Relaxed structures: ScAl3C3

In ScAl3C3, every Sc atom was replaced by B, La or Lu. Each began in the structure of ScAl3C3, and the atoms and the lattice relaxed within its symmetry.

BAl3C3 (P63/mmc), unstable to distortion according to a learned potential, relaxed in PBEsol (VASP):
{"group": "P6_3/mmc", "cell": {"a": 3.225, "c": 15.441}, "sites": [["Al", "2d", "1/3", "2/3", 0.75], ["Al", "4f", "1/3", "2/3", 0.1171], ["B", "2a", 0, 0, 0], ["C", "2c", "1/3", "2/3", 0.25], ["C", "4f", "1/3", "2/3", 0.5724]]}

LuAl3C3 (P63/mmc), relaxed in PBEsol (VASP):
{"group": "P6_3/mmc", "cell": {"a": 3.382, "c": 16.989}, "sites": [["Al", "2d", "1/3", "2/3", 0.75], ["Al", "4f", "1/3", "2/3", 0.1316], ["C", "2c", "1/3", "2/3", 0.25], ["C", "4f", "1/3", "2/3", 0.5895], ["Lu", "2a", 0, 0, 0]]}

LuAl3C3 (P63/mmc), held on the lattice of ScAl3C3, relaxed in PBEsol (VASP):
{"group": "P6_3/mmc", "cell": {"a": 3.345, "c": 16.644}, "sites": [["Al", "2d", "1/3", "2/3", 0.75], ["Al", "4f", "1/3", "2/3", 0.1316], ["C", "2c", "1/3", "2/3", 0.25], ["C", "4f", "1/3", "2/3", 0.5896], ["Lu", "2a", 0, 0, 0]]}
